Relaxed structures: In3Te4

Biaxial strain was applied to In3Te4 in the (0001) plane. Positive strain is tensile. The atoms and the rest of the lattice relaxed, so that the only stress is the imposed one.

In3Te4 (R-3m), relaxed in optB86b-vdW (VASP):
{"group": "R-3m", "cell": {"a": 4.309, "c": 40.444}, "sites": [["In", "3a", 0, 0, 0], ["In", "6c", 0, 0, 0.4275], ["Te", "6c", 0, 0, 0.131], ["Te", "6c", 0, 0, 0.2896]]}

In3Te4 (R-3m), relaxed in SCAN+rVV10 (VASP):
{"group": "R-3m", "cell": {"a": 4.274, "c": 40.894}, "sites": [["In", "3a", 0, 0, 0], ["In", "6c", 0, 0, 0.4268], ["Te", "6c", 0, 0, 0.1289], ["Te", "6c", 0, 0, 0.2905]]}

In3Te4 (R-3m), relaxed in LDA (CP2K):
{"group": "R-3m", "cell": {"a": 4.249, "c": 39.639}, "sites": [["In", "3a", 0, 0, 0], ["In", "6c", 0, 0, 0.4274], ["Te", "6c", 0, 0, 0.1311], ["Te", "6c", 0, 0, 0.2897]]}

In3Te4 (R-3m), -1% biaxial strain in the (0001) plane, relaxed in rVV10 (our DFT code):
{"group": "R-3m", "cell": {"a": 4.342, "c": 41.356}, "sites": [["In", "3a", 0, 0, 0], ["In", "6c", 0, 0, 0.4278], ["Te", "6c", 0, 0, 0.131], ["Te", "6c", 0, 0, 0.2898]]}

In3Te4 (R-3m), -1% biaxial strain in the (0001) plane, relaxed in r2SCAN+D3(BJ) (our DFT code):
{"group": "R-3m", "cell": {"a": 4.226, "c": 41.696}, "sites": [["In", "3a", 0, 0, 0], ["In", "6c", 0, 0, 0.4255], ["Te", "6c", 0, 0, 0.1276], ["Te", "6c", 0, 0, 0.2909]]}

In3Te4 (R-3m), -1% biaxial strain in the (0001) plane, relaxed in HSE06+D3(BJ) (our DFT code):
{"group": "R-3m", "cell": {"a": 4.178, "c": 39.903}, "sites": [["In", "3a", 0, 0, 0], ["In", "6c", 0, 0, 0.4272], ["Te", "6c", 0, 0, 0.1307], ["Te", "6c", 0, 0, 0.2896]]}

In3Te4 (R-3m), -1% biaxial strain in the (0001) plane, relaxed in LDA (CP2K):
{"group": "R-3m", "cell": {"a": 4.207, "c": 40.182}, "sites": [["In", "3a", 0, 0, 0], ["In", "6c", 0, 0, 0.427], ["Te", "6c", 0, 0, 0.1307], ["Te", "6c", 0, 0, 0.2898]]}

In3Te4 (R-3m), -0.5% biaxial strain in the (0001) plane, relaxed in rVV10 (our DFT code):
{"group": "R-3m", "cell": {"a": 4.363, "c": 41.104}, "sites": [["In", "3a", 0, 0, 0], ["In", "6c", 0, 0, 0.428], ["Te", "6c", 0, 0, 0.1312], ["Te", "6c", 0, 0, 0.2897]]}

In3Te4 (R-3m), -0.5% biaxial strain in the (0001) plane, relaxed in r2SCAN+D3(BJ) (our DFT code):
{"group": "R-3m", "cell": {"a": 4.248, "c": 41.491}, "sites": [["In", "3a", 0, 0, 0], ["In", "6c", 0, 0, 0.4256], ["Te", "6c", 0, 0, 0.1277], ["Te", "6c", 0, 0, 0.2909]]}

In3Te4 (R-3m), -0.5% biaxial strain in the (0001) plane, relaxed in HSE06+D3(BJ) (our DFT code):
{"group": "R-3m", "cell": {"a": 4.2, "c": 39.707}, "sites": [["In", "3a", 0, 0, 0], ["In", "6c", 0, 0, 0.4273], ["Te", "6c", 0, 0, 0.1307], ["Te", "6c", 0, 0, 0.2896]]}

In3Te4 (R-3m), -0.5% biaxial strain in the (0001) plane, relaxed in LDA (CP2K):
{"group": "R-3m", "cell": {"a": 4.228, "c": 39.92}, "sites": [["In", "3a", 0, 0, 0], ["In", "6c", 0, 0, 0.4272], ["Te", "6c", 0, 0, 0.1309], ["Te", "6c", 0, 0, 0.2898]]}

In3Te4 (R-3m), +0.5% biaxial strain in the (0001) plane, relaxed in rVV10 (our DFT code):
{"group": "R-3m", "cell": {"a": 4.407, "c": 40.586}, "sites": [["In", "3a", 0, 0, 0], ["In", "6c", 0, 0, 0.4283], ["Te", "6c", 0, 0, 0.1316], ["Te", "6c", 0, 0, 0.2895]]}

In3Te4 (R-3m), +0.5% biaxial strain in the (0001) plane, relaxed in r2SCAN+D3(BJ) (our DFT code):
{"group": "R-3m", "cell": {"a": 4.29, "c": 41.059}, "sites": [["In", "3a", 0, 0, 0], ["In", "6c", 0, 0, 0.4259], ["Te", "6c", 0, 0, 0.1278], ["Te", "6c", 0, 0, 0.2909]]}

In3Te4 (R-3m), +0.5% biaxial strain in the (0001) plane, relaxed in HSE06+D3(BJ) (our DFT code):
{"group": "R-3m", "cell": {"a": 4.242, "c": 39.33}, "sites": [["In", "3a", 0, 0, 0], ["In", "6c", 0, 0, 0.4275], ["Te", "6c", 0, 0, 0.1308], ["Te", "6c", 0, 0, 0.2897]]}

In3Te4 (R-3m), +0.5% biaxial strain in the (0001) plane, relaxed in LDA (CP2K):
{"group": "R-3m", "cell": {"a": 4.271, "c": 39.365}, "sites": [["In", "3a", 0, 0, 0], ["In", "6c", 0, 0, 0.4276], ["Te", "6c", 0, 0, 0.1314], ["Te", "6c", 0, 0, 0.2896]]}

In3Te4 (R-3m), +1% biaxial strain in the (0001) plane, relaxed in rVV10 (our DFT code):
{"group": "R-3m", "cell": {"a": 4.429, "c": 40.309}, "sites": [["In", "3a", 0, 0, 0], ["In", "6c", 0, 0, 0.4285], ["Te", "6c", 0, 0, 0.1318], ["Te", "6c", 0, 0, 0.2894]]}

In3Te4 (R-3m), +1% biaxial strain in the (0001) plane, relaxed in optB86b-vdW (VASP):
{"group": "R-3m", "cell": {"a": 4.352, "c": 39.892}, "sites": [["In", "3a", 0, 0, 0], ["In", "6c", 0, 0, 0.4279], ["Te", "6c", 0, 0, 0.1314], ["Te", "6c", 0, 0, 0.2895]]}

In3Te4 (R-3m), +1% biaxial strain in the (0001) plane, relaxed in r2SCAN+D3(BJ) (our DFT code):
{"group": "R-3m", "cell": {"a": 4.312, "c": 40.833}, "sites": [["In", "3a", 0, 0, 0], ["In", "6c", 0, 0, 0.426], ["Te", "6c", 0, 0, 0.1279], ["Te", "6c", 0, 0, 0.2908]]}

In3Te4 (R-3m), +1% biaxial strain in the (0001) plane, relaxed in SCAN+rVV10 (VASP):
{"group": "R-3m", "cell": {"a": 4.318, "c": 40.404}, "sites": [["In", "3a", 0, 0, 0], ["In", "6c", 0, 0, 0.427], ["Te", "6c", 0, 0, 0.1291], ["Te", "6c", 0, 0, 0.2904]]}

In3Te4 (R-3m), +1% biaxial strain in the (0001) plane, relaxed in HSE06+D3(BJ) (our DFT code):
{"group": "R-3m", "cell": {"a": 4.263, "c": 39.126}, "sites": [["In", "3a", 0, 0, 0], ["In", "6c", 0, 0, 0.4276], ["Te", "6c", 0, 0, 0.1308], ["Te", "6c", 0, 0, 0.2896]]}

In3Te4 (R-3m), +1% biaxial strain in the (0001) plane, relaxed in LDA (CP2K):
{"group": "R-3m", "cell": {"a": 4.292, "c": 39.084}, "sites": [["In", "3a", 0, 0, 0], ["In", "6c", 0, 0, 0.4279], ["Te", "6c", 0, 0, 0.1316], ["Te", "6c", 0, 0, 0.2895]]}

In3Te4 (R-3m), +1% biaxial strain in the (0001) plane, other dimensions held, relaxed in rVV10 (our DFT code):
{"group": "R-3m", "cell": {"a": 4.429, "c": 40.846}, "sites": [["In", "3a", 0, 0, 0], ["In", "6c", 0, 0, 0.4281], ["Te", "6c", 0, 0, 0.131], ["Te", "6c", 0, 0, 0.2897]]}

In3Te4 (R-3m), +1% biaxial strain in the (0001) plane, other dimensions held, relaxed in r2SCAN+D3(BJ) (our DFT code):
{"group": "R-3m", "cell": {"a": 4.312, "c": 41.272}, "sites": [["In", "3a", 0, 0, 0], ["In", "6c", 0, 0, 0.4255], ["Te", "6c", 0, 0, 0.127], ["Te", "6c", 0, 0, 0.2912]]}

In3Te4 (R-3m), +1% biaxial strain in the (0001) plane, other dimensions held, relaxed in HSE06+D3(BJ) (our DFT code):
{"group": "R-3m", "cell": {"a": 4.263, "c": 39.514}, "sites": [["In", "3a", 0, 0, 0], ["In", "6c", 0, 0, 0.4272], ["Te", "6c", 0, 0, 0.1302], ["Te", "6c", 0, 0, 0.2899]]}

In3Te4 (R-3m), +1% biaxial strain in the (0001) plane, other dimensions held, relaxed in LDA (CP2K):
{"group": "R-3m", "cell": {"a": 4.292, "c": 39.644}, "sites": [["In", "3a", 0, 0, 0], ["In", "6c", 0, 0, 0.4273], ["Te", "6c", 0, 0, 0.1305], ["Te", "6c", 0, 0, 0.2899]]}
